Relaxed structures: SiC

Biaxial strain was applied to SiC in the (110) plane. Positive strain is tensile. The atoms and the rest of the lattice relaxed, so that the only stress is the imposed one.

SiC (F-43m), +0.75% biaxial strain in the (110) plane, relaxed in PBE (Quantum ESPRESSO):
{"group": "Imm2", "cell": {"a": 3.09, "b": 3.12, "c": 4.412}, "sites": [["C", "2a", 0, 0, 0.9996], ["Si", "2b", 0, 0.5, 0.7504]]}

SiC (F-43m), +1.5% biaxial strain in the (110) plane, relaxed in PBE (Quantum ESPRESSO):
{"group": "Imm2", "cell": {"a": 3.085, "b": 3.143, "c": 4.445}, "sites": [["C", "2a", 0, 0, 0.9992], ["Si", "2b", 0, 0.5, 0.7508]]}

SiC (F-43m), +2.25% biaxial strain in the (110) plane, relaxed in PBE (Quantum ESPRESSO):
{"group": "Imm2", "cell": {"a": 3.08, "b": 3.166, "c": 4.478}, "sites": [["C", "2a", 0, 0, 0.001], ["Si", "2b", 0, 0.5, 0.249]]}

SiC (F-43m), +2.25% biaxial strain in the (110) plane, other dimensions held, relaxed in PBE (Quantum ESPRESSO):
{"group": "Imm2", "cell": {"a": 3.097, "b": 3.166, "c": 4.478}, "sites": [["C", "2a", 0, 0, 0.0008], ["Si", "2b", 0, 0.5, 0.2492]]}
